Relaxed structures: Pd4Ga19Pb

A second Pb atom was put on Ga sites at different distances from the first, in Pb-doped PdGa5. All runs used one cell of 24 atoms, in which the atoms and the lattice relaxed.

Pd4Ga19Pb (P4/m), relaxed in PBEsol:
{"group": "P4/m", "cell": {"a": 6.445, "c": 10.16}, "sites": [["Ga", "1b", 0, 0, 0.5], ["Ga", "1c", 0.5, 0.5, 0], ["Ga", "1d", 0.5, 0.5, 0.5], ["Ga", "8l", 0.1468, 0.3528, 0.3651], ["Ga", "8l", 0.1512, 0.6339, 0.1488], ["Pb", "1a", 0, 0, 0], ["Pd", "2g", 0, 0, 0.2635], ["Pd", "2h", 0.5, 0.5, 0.2531]]}

Pd4Ga19Pb (P4/m), relaxed in r2SCAN+rVV10:
{"group": "P4/m", "cell": {"a": 6.458, "c": 10.114}, "sites": [["Ga", "1b", 0, 0, 0.5], ["Ga", "1c", 0.5, 0.5, 0], ["Ga", "1d", 0.5, 0.5, 0.5], ["Ga", "8l", 0.1462, 0.3533, 0.3649], ["Ga", "8l", 0.1506, 0.6327, 0.1492], ["Pb", "1a", 0, 0, 0], ["Pd", "2g", 0, 0, 0.2635], ["Pd", "2h", 0.5, 0.5, 0.2528]]}

Pd2Ga9Pb (P1), close pair, relaxed in PBEsol:
24
Lattice="-6.5725 -0.0175 0.0825 -0.0188 -6.4911 0.0365 -0.1467 -0.0622 10.216" pbc="T T T"
Pb -6.589 -5.936 0.268
Pb -5.817 -2.518 1.158
Ga -3.915 -5.617 1.301
Ga -2.357 -1.225 1.602
Ga -1.201 -4.323 2.225
Pd -3.512 -3.408 2.642
Pd -0.304 -0.204 2.854
Ga -4.466 -1.127 3.587
Ga -5.588 -4.431 3.811
Ga -2.598 -5.861 3.964
Ga -0.974 -2.39 3.976
Ga -3.278 -3.347 5.137
Ga -6.344 -0.053 5.31
Ga -4.17 -0.987 6.429
Ga -5.742 -4.125 6.515
Ga -2.432 -5.517 6.584
Ga -1.248 -2.077 6.575
Pd -0.254 -6.404 7.668
Pd -3.49 -3.214 7.684
Ga -1.051 -3.992 8.437
Ga -5.687 -2.139 8.522
Ga -4.361 -5.533 8.606
Ga -2.523 -0.962 8.916
Ga -2.957 -3.462 10.251

Pd2Ga9Pb (P1), middle pair, relaxed in PBEsol:
24
Lattice="-6.6209 -0.1548 -0.0144 -0.1548 -6.5044 0.0221 0.0231 -0.0341 10.0999" pbc="T T T"
Ga -2.977 -3.704 0.028
Ga -3.084 -1.161 1.325
Ga -4.629 -5.43 1.43
Ga -5.592 -2.411 1.433
Ga -0.852 -4.16 1.591
Pd -3.319 -3.351 2.58
Pd -6.577 -6.547 2.697
Ga -2.499 -5.857 3.213
Ga -1.061 -2.091 3.341
Ga -5.588 -4.139 3.75
Ga -4.352 -1.133 3.795
Ga -3.027 -4.007 5.046
Ga -0.506 -5.829 5.08
Pb -0.885 -2.208 6.227
Ga -4.225 -1.137 6.331
Ga -5.355 -4.403 6.41
Ga -2.419 -5.841 6.999
Pd -6.459 -6.521 7.455
Pd -3.276 -3.392 7.585
Ga -0.778 -4.126 8.6
Ga -5.536 -2.439 8.647
Ga -3.018 -1.197 8.802
Ga -4.574 -5.484 8.856
Pb -0.598 -0.256 10.091

Pd2Ga9Pb (P4/m), far pair, relaxed in PBEsol:
{"group": "P4/m", "cell": {"a": 6.49, "c": 10.428}, "sites": [["Ga", "1c", 0.5, 0.5, 0], ["Ga", "1d", 0.5, 0.5, 0.5], ["Ga", "8l", 0.1526, 0.6351, 0.1439], ["Ga", "8l", 0.1528, 0.365, 0.356], ["Pb", "1a", 0, 0, 0], ["Pb", "1b", 0, 0, 0.5], ["Pd", "2g", 0, 0, 0.25], ["Pd", "2h", 0.5, 0.5, 0.2497]]}

Pd2Ga9Pb (P4/m), far pair, relaxed in r2SCAN+rVV10:
{"group": "P4/m", "cell": {"a": 6.503, "c": 10.38}, "sites": [["Ga", "1c", 0.5, 0.5, 0], ["Ga", "1d", 0.5, 0.5, 0.5], ["Ga", "8l", 0.1521, 0.3659, 0.3557], ["Ga", "8l", 0.1522, 0.6341, 0.1443], ["Pb", "1a", 0, 0, 0], ["Pb", "1b", 0, 0, 0.5], ["Pd", "2g", 0, 0, 0.25], ["Pd", "2h", 0.5, 0.5, 0.25]]}
